Relaxed structures: CuGaO2

In CuGaO2, every O atom was replaced by S or Se. Each began in the structure of CuGaO2, and the atoms and the lattice relaxed within its symmetry.

CuGaSe2 (P3m1), relaxed in PBEsol (Quantum ESPRESSO):
{"group": "P3m1", "cell": {"a": 3.941, "c": 6.443}, "sites": [["Cu", "1a", 0, 0, 0.9821], ["Ga", "1b", "1/3", "2/3", 0.5275], ["Se", "1a", 0, 0, 0.3589], ["Se", "1b", "1/3", "2/3", 0.8921]]}
